La4YIn5 (P4/mmm)

The starting structure is a calculated one from the Alexandria database (agm003640500).

How was it computed?
We optimised the atoms and lattice with plane-wave r2SCAN in our DFT code, keeping the symmetry. We then ran the hybrid HSE06 (our DFT code) on the result. For comparison we relaxed it with PBEsol (our DFT code) and the machine-learned potential PET-OMat-S.

Computing times, on virtual CPUs of a shared Intel Xeon server
Method | k-points | One run
r2SCAN (our DFT code) | 8×8×2 | 1.9 min on 1 CPU
r2SCAN (VASP) | 8×8×2 | not given
PBEsol (our DFT code) | 8×8×2 | 93 s on 1 CPU
r2SCAN+SOC (our DFT code) | 8×8×2 | 2.7 min on 2 CPUs
HSE06 (our DFT code) | 8×8×2 | 1.7 min on 6 CPUs
PET-OMat-S | n/a | under 1 s on 1 CPU
One run is the wall time to compute the 10-atom cell from scratch, at fixed geometry with those k-points, plus any analysis of its bands, orbitals and charges, which differs between methods.

HSE06 tends to make a metal's bands too wide and its moments too large, so a GGA is often nearer to measurement. The density of states is a broadened average over interpolated bands, and can be 20% or more from the value at the Fermi level itself.

What does the calculation predict?
Property | r2SCAN | HSE06 | PBEsol | PET-OMat-S
Formation energy (eV/atom) | −0.643 | n/a | −0.539 | −0.523
Volume per atom (Å³) | 30.02 | n/a | 28.68 | 30.16
Bulk modulus (GPa) | n/a | n/a | 56 | 49
Density of states at E_F (states/eV per atom) | 0.50 | 0.36 | 0.60 | n/a
Shear modulus (GPa) | n/a | n/a | 21 | 17
Debye temperature from elasticity (K) | n/a | n/a | 188 | 171
Highest phonon at Γ (cm⁻¹) | n/a | n/a | 138 | 131

It has no band gap in r2SCAN, and the states at the Fermi level are mainly La d and In p. It has none in HSE06 either.

What is known of its stability?
At 0 K, PBEsol finds no imaginary vibration at the zone centre.

Where are the atoms?
data_La4YIn5
_symmetry_space_group_name_H-M 'P4/mmm'
_symmetry_Int_Tables_number 123
_cell_length_a 3.864
_cell_length_b 3.864
_cell_length_c 20.112
_cell_angle_alpha 90
_cell_angle_beta 90
_cell_angle_gamma 90
loop_
_atom_site_label
_atom_site_fract_x
_atom_site_fract_y
_atom_site_fract_z
Y1 0 0 0
In1 0.5 0.5 0.5
In2 0.5 0.5 0.0874
In3 0.5 0.5 0.294
La1 0 0 0.1917
La2 0 0 0.3972